Tetragonal Cu2GaFeTe4 from first principles

Cu2GaFeTe4 was built from Cu2GaAlTe4 (I-4) by replacing Al by Fe.

How was it computed?
Structure relaxed by PBEsol in the program GPAW. Also run on that structure: the hybrid HSE06 (our DFT code) and mBEEF (VASP). Relaxed separately: the machine-learned potential MACE-MPA-0.

Computing times, on virtual CPUs of a shared AMD EPYC server
Method | k-points | One run
PBEsol (GPAW) | 9×9×9 | 3.4 min on 8 CPUs
mBEEF (VASP) | 9×9×9 | not given
r2SCAN (VASP) | 9×9×9 | not given
HSE06 (our DFT code) | 9×9×9 | not given
MACE-MPA-0 | n/a | under 1 s on 1 CPU
One run is the wall time to compute the 8-atom cell from scratch, at fixed geometry with those k-points, plus any analysis of its bands, orbitals and charges, which differs between methods.

HSE06 tends to make a metal's bands too wide and its moments too large, so a GGA is often nearer to measurement. mBEEF is a meta-GGA that was fitted to molecules, solids and adsorption together. The density of states is a broadened average over interpolated bands, and can be 20% or more from the value at the Fermi level itself. Bulk Cu2GaFeTe4 was computed with parallel spins. At its relaxed geometry under PBEsol, one antiparallel start ends about 15 meV per magnetic atom higher, and no other order was tried.

Where are the atoms?
The crystal is tetragonal (I-4). Its primitive cell in POSCAR format:
Cu2GaFeTe4
1.0
-2.9595 2.9595 5.9015
2.9595 -2.9595 5.9015
2.9595 2.9595 -5.9015
Fe Cu Ga Te
1 2 1 4
Direct
0.75 0.25 0.5
0 0 0
0.25 0.75 0.5
0.5 0.5 0
0.8873 0.3706 0.9994
0.6294 0.6288 0.5168
0.3712 0.888 0.0006
0.112 0.1127 0.4832

What is known of its stability?
At 0 K, MACE-MPA-0 finds no imaginary vibration in a supercell of 64 atoms.

What does the calculation predict?
Formation energy (eV/atom): PBEsol gives −0.068, MACE-MPA-0 gives −0.146
Spin moment per atom (μB): PBEsol gives 0.45, HSE06 gives 0.38, mBEEF gives 0.42
Volume per atom (Å³): PBEsol gives 25.84, MACE-MPA-0 gives 27.67
Bulk modulus (GPa): MACE-MPA-0 gives 50
Density of states at E_F (states/eV per atom): PBEsol gives 0.64, HSE06 gives 0.25, mBEEF gives 0.45

It has no band gap in PBEsol. It has none in HSE06 either.